Hexagonal GeSSe from first principles

GeSSe was built from SnSSe (P63mc; itself made from SnS2 by substitution) by replacing Sn by Ge.

Method
We optimised the atoms and lattice with plane-wave PBE+D3(BJ) in VASP, keeping the symmetry. For comparison we relaxed it with the machine-learned potential PET-OMat-S+D3(BJ).

Computing times, on virtual CPUs of a shared server
Method | k-points | One run
PBE+D3(BJ) (VASP) | 11×11×3 | not given
SCAN (GPAW) | 11×11×3 | 2.9 min on 2 CPUs
PET-OMat-S+D3(BJ) | n/a | under 1 s on 1 CPU
One run is the wall time to compute the 6-atom cell from scratch, at fixed geometry with those k-points, plus any analysis of its bands, orbitals and charges, which differs between methods.

The formation energy's elemental references include the S8 molecule.

Structure
The crystal is hexagonal (P63mc). Its primitive cell in POSCAR format:
GeSSe
1.0
3.5053 0 0
-1.7526 3.0356 0
0 0 11.7357
S Se Ge
2 2 2
Direct
0 0 0.0028
0 0 0.5028
0.6667 0.3333 0.7513
0.3333 0.6667 0.2513
0.3333 0.6667 0.6209
0.6667 0.3333 0.1209

Ge has 3 S at 2.45 and 3 Se at 2.54 Å.

Properties
Property | PBE+D3(BJ) | PET-OMat-S+D3(BJ)
Formation energy (eV/atom) | −0.227 | −0.237
Volume per atom (Å³) | 20.81 | 21.15
Bulk modulus (GPa) | 39 | 38
Shear modulus (GPa) | 22 | 21
Highest TO phonon at Γ (cm⁻¹) | 354 | 353

It has no band gap in PBE+D3(BJ).

Stability
At 0 K, PBE+D3(BJ) finds no imaginary vibration at the zone centre.